MoW2Se3Te3 (P3m1)

This crystal was modelled from MoPt2Se3Te3 (P3m1; itself made from PtSe2 by substitution) by replacing Pt by W.

Method
VASP relaxed the cell in r2SCAN+rVV10, with PBE PAW potentials (Se, Mo_sv, Te, W_sv), a 450 eV cutoff, Gaussian smearing of 0.1 eV. That geometry also served for the hybrid HSE06 (VASP). A copy was also relaxed with SCAN+rVV10 (VASP).

Computing times, on virtual CPUs of a shared Intel Xeon server
Method | k-points | One run
r2SCAN+rVV10 (VASP) | 10×10×2 | not given
r2SCAN (GPAW) | 10×10×2 | 2.9 min on 6 CPUs
SCAN+rVV10 (VASP) | 10×10×2 | not given
HSE06 (VASP) | 10×10×2 | not given
PBEsol+DMFT (w2dynamics) | 12×12×2 | not given
One run is the wall time to compute the 9-atom cell from scratch, at fixed geometry with those k-points, plus any analysis of its bands, orbitals and charges, which differs between methods. HSE06 (VASP) takes its exact exchange from every second k-point along each axis. DMFT's k-points and times are for primitive cells, which can have fewer atoms, and one run covers its bands and all the iterations of its loop.

The cell's proportions changed by 36% as it relaxed. A machine-learned potential finds that this structure, once disturbed, distorts and gains at least 157 meV per atom. HSE06 tends to make a metal's bands too wide and its moments too large, so a GGA is often nearer to measurement. SCAN+rVV10 is the meta-GGA SCAN with nonlocal correlation for dispersion forces. The density of states is a broadened average over interpolated bands, and can be 20% or more from the value at the Fermi level itself.

Properties
Formation energy (eV/atom): r2SCAN+rVV10 gives −0.165, SCAN+rVV10 gives −0.106
Volume per atom (Å³): r2SCAN+rVV10 gives 23.36, SCAN+rVV10 gives 23.01
Density of states at E_F (states/eV per atom): r2SCAN+rVV10 gives 0.34, HSE06 gives 0.22, SCAN+rVV10 gives 0.30

It has no band gap in r2SCAN+rVV10. It has none in HSE06 either. Dynamical mean-field theory (PBEsol+DMFT in w2dynamics; U = 3.2 eV and J = 0.53 eV on Mo d; a static U of 3 eV on Se p and 2 eV on Te p) describes the paramagnet at 600 K. Such results depend on U and J, and some true Mott insulators stay metals. The paramagnet is a Fermi liquid. It has a mass enhancement of 1.0 and no large unscreened d moment.

Structure
data_MoW2Se3Te3
_symmetry_space_group_name_H-M 'P3m1'
_symmetry_Int_Tables_number 156
_cell_length_a 3.421
_cell_length_b 3.421
_cell_length_c 20.734
_cell_angle_alpha 90
_cell_angle_beta 90
_cell_angle_gamma 120
loop_
_atom_site_label
_atom_site_fract_x
_atom_site_fract_y
_atom_site_fract_z
Se1 0.6667 0.3333 0.596
Se2 0.6667 0.3333 0.9014
Se3 0.3333 0.6667 0.7527
Mo1 0 0 0.3422
Te1 0.6667 0.3333 0.2515
Te2 0.3333 0.6667 0.0708
Te3 0.3333 0.6667 0.4327
W1 0 0 0.9785
W2 0 0 0.6744